Relaxed structures: CsAgTe

In CsAgTe, every Cs atom was replaced by K, Rb or Tl. Each began in the structure of CsAgTe, and the atoms and the lattice relaxed within its symmetry.

CsAgTe (P-6m2), relaxed in PBEsol (VASP):
{"group": "P-6m2", "cell": {"a": 4.753, "c": 5.526}, "sites": [["Ag", "1b", 0, 0, 0.5], ["Cs", "1e", "2/3", "1/3", 0], ["Te", "1d", "1/3", "2/3", 0.5]]}

CsAgTe (P-6m2), relaxed in LDA (Quantum ESPRESSO):
{"group": "P-6m2", "cell": {"a": 4.704, "c": 5.371}, "sites": [["Ag", "1b", 0, 0, 0.5], ["Cs", "1e", "2/3", "1/3", 0], ["Te", "1d", "1/3", "2/3", 0.5]]}

CsAgTe (P-6m2), relaxed in rSCAN (GPAW):
{"group": "P-6m2", "cell": {"a": 4.828, "c": 5.624}, "sites": [["Ag", "1b", 0, 0, 0.5], ["Cs", "1e", "2/3", "1/3", 0], ["Te", "1d", "1/3", "2/3", 0.5]]}

KAgTe (P-6m2), relaxed in PBEsol (VASP):
{"group": "P-6m2", "cell": {"a": 4.704, "c": 4.928}, "sites": [["Ag", "1b", 0, 0, 0.5], ["K", "1e", "2/3", "1/3", 0], ["Te", "1d", "1/3", "2/3", 0.5]]}

KAgTe (P-6m2), relaxed in LDA (Quantum ESPRESSO):
{"group": "P-6m2", "cell": {"a": 4.656, "c": 4.75}, "sites": [["Ag", "1b", 0, 0, 0.5], ["K", "1e", "2/3", "1/3", 0], ["Te", "1d", "1/3", "2/3", 0.5]]}

KAgTe (P-6m2), relaxed in rSCAN (GPAW):
{"group": "P-6m2", "cell": {"a": 4.763, "c": 4.951}, "sites": [["Ag", "1b", 0, 0, 0.5], ["K", "1e", "2/3", "1/3", 0], ["Te", "1d", "1/3", "2/3", 0.5]]}

RbAgTe (P-6m2), relaxed in PBEsol (VASP):
{"group": "P-6m2", "cell": {"a": 4.729, "c": 5.195}, "sites": [["Ag", "1b", 0, 0, 0.5], ["Rb", "1e", "2/3", "1/3", 0], ["Te", "1d", "1/3", "2/3", 0.5]]}

RbAgTe (P-6m2), relaxed in LDA (Quantum ESPRESSO):
{"group": "P-6m2", "cell": {"a": 4.681, "c": 5.027}, "sites": [["Ag", "1b", 0, 0, 0.5], ["Rb", "1e", "2/3", "1/3", 0], ["Te", "1d", "1/3", "2/3", 0.5]]}

RbAgTe (P-6m2), relaxed in rSCAN (GPAW):
{"group": "P-6m2", "cell": {"a": 4.795, "c": 5.241}, "sites": [["Ag", "1b", 0, 0, 0.5], ["Rb", "1e", "2/3", "1/3", 0], ["Te", "1d", "1/3", "2/3", 0.5]]}

TlAgTe (P-6m2), relaxed in LDA (Quantum ESPRESSO):
{"group": "P-6m2", "cell": {"a": 4.656, "c": 4.442}, "sites": [["Ag", "1b", 0, 0, 0.5], ["Te", "1d", "1/3", "2/3", 0.5], ["Tl", "1e", "2/3", "1/3", 0]]}

TlAgTe (P-6m2), relaxed in rSCAN (GPAW):
{"group": "P-6m2", "cell": {"a": 4.753, "c": 4.735}, "sites": [["Ag", "1b", 0, 0, 0.5], ["Te", "1d", "1/3", "2/3", 0.5], ["Tl", "1e", "2/3", "1/3", 0]]}

RbAgTe (P-6m2), held on the lattice of CsAgTe, relaxed in r2SCAN (VASP):
{"group": "P-6m2", "cell": {"a": 4.83, "c": 5.62}, "sites": [["Ag", "1b", 0, 0, 0.5], ["Rb", "1e", "2/3", "1/3", 0], ["Te", "1d", "1/3", "2/3", 0.5]]}

RbAgTe (P-6m2), held on the lattice of CsAgTe, relaxed in PBEsol (VASP):
{"group": "P-6m2", "cell": {"a": 4.753, "c": 5.526}, "sites": [["Ag", "1b", 0, 0, 0.5], ["Rb", "1e", "2/3", "1/3", 0], ["Te", "1d", "1/3", "2/3", 0.5]]}

RbAgTe (P-6m2), held on the lattice of CsAgTe, relaxed in LDA (Quantum ESPRESSO):
{"group": "P-6m2", "cell": {"a": 4.704, "c": 5.371}, "sites": [["Ag", "1b", 0, 0, 0.5], ["Rb", "1e", "2/3", "1/3", 0], ["Te", "1d", "1/3", "2/3", 0.5]]}

RbAgTe (P-6m2), held on the lattice of CsAgTe, relaxed in rSCAN (GPAW):
{"group": "P-6m2", "cell": {"a": 4.828, "c": 5.624}, "sites": [["Ag", "1b", 0, 0, 0.5], ["Rb", "1e", "2/3", "1/3", 0], ["Te", "1d", "1/3", "2/3", 0.5]]}
